Relaxed structures: SrAg5

In SrAg5, every Ag atom was replaced by Zn or Pd. Each began in the structure of SrAg5, and the atoms and the lattice relaxed within its symmetry.

SrAg5 (P6/mmm), relaxed in r2SCAN (our DFT code):
{"group": "P6/mmm", "cell": {"a": 5.72, "c": 4.583}, "sites": [["Ag", "2c", "1/3", "2/3", 0], ["Ag", "3g", 0, 0.5, 0.5], ["Sr", "1a", 0, 0, 0]]}

SrAg5 (P6/mmm), relaxed in WC (SIESTA):
{"group": "P6/mmm", "cell": {"a": 5.645, "c": 4.596}, "sites": [["Ag", "2c", "1/3", "2/3", 0], ["Ag", "3g", 0, 0.5, 0.5], ["Sr", "1a", 0, 0, 0]]}

SrZn5 (P6/mmm), relaxed in PBE (Quantum ESPRESSO):
{"group": "P6/mmm", "cell": {"a": 5.551, "c": 4.257}, "sites": [["Sr", "1a", 0, 0, 0], ["Zn", "2c", "1/3", "2/3", 0], ["Zn", "3g", 0, 0.5, 0.5]]}

SrZn5 (P6/mmm), relaxed in WC (SIESTA):
{"group": "P6/mmm", "cell": {"a": 5.389, "c": 4.141}, "sites": [["Sr", "1a", 0, 0, 0], ["Zn", "2c", "1/3", "2/3", 0], ["Zn", "3g", 0, 0.5, 0.5]]}

SrPd5 (P6/mmm), relaxed in PBE (Quantum ESPRESSO):
{"group": "P6/mmm", "cell": {"a": 5.459, "c": 4.444}, "sites": [["Pd", "2c", "1/3", "2/3", 0], ["Pd", "3g", 0, 0.5, 0.5], ["Sr", "1a", 0, 0, 0]]}

SrPd5 (P6/mmm), relaxed in WC (SIESTA):
{"group": "P6/mmm", "cell": {"a": 5.365, "c": 4.361}, "sites": [["Pd", "2c", "1/3", "2/3", 0], ["Pd", "3g", 0, 0.5, 0.5], ["Sr", "1a", 0, 0, 0]]}

SrZn5 (P6/mmm), held on the lattice of SrAg5, relaxed in PBEsol (our DFT code):
{"group": "P6/mmm", "cell": {"a": 5.62, "c": 4.573}, "sites": [["Sr", "1a", 0, 0, 0], ["Zn", "2c", "1/3", "2/3", 0], ["Zn", "3g", 0, 0.5, 0.5]]}

SrZn5 (P6/mmm), held on the lattice of SrAg5, relaxed in PBE (Quantum ESPRESSO):
{"group": "P6/mmm", "cell": {"a": 5.755, "c": 4.668}, "sites": [["Sr", "1a", 0, 0, 0], ["Zn", "2c", "1/3", "2/3", 0], ["Zn", "3g", 0, 0.5, 0.5]]}

SrZn5 (P6/mmm), held on the lattice of SrAg5, relaxed in r2SCAN (our DFT code):
{"group": "P6/mmm", "cell": {"a": 5.72, "c": 4.583}, "sites": [["Sr", "1a", 0, 0, 0], ["Zn", "2c", "1/3", "2/3", 0], ["Zn", "3g", 0, 0.5, 0.5]]}

SrZn5 (P6/mmm), held on the lattice of SrAg5, relaxed in WC (SIESTA):
{"group": "P6/mmm", "cell": {"a": 5.645, "c": 4.596}, "sites": [["Sr", "1a", 0, 0, 0], ["Zn", "2c", "1/3", "2/3", 0], ["Zn", "3g", 0, 0.5, 0.5]]}
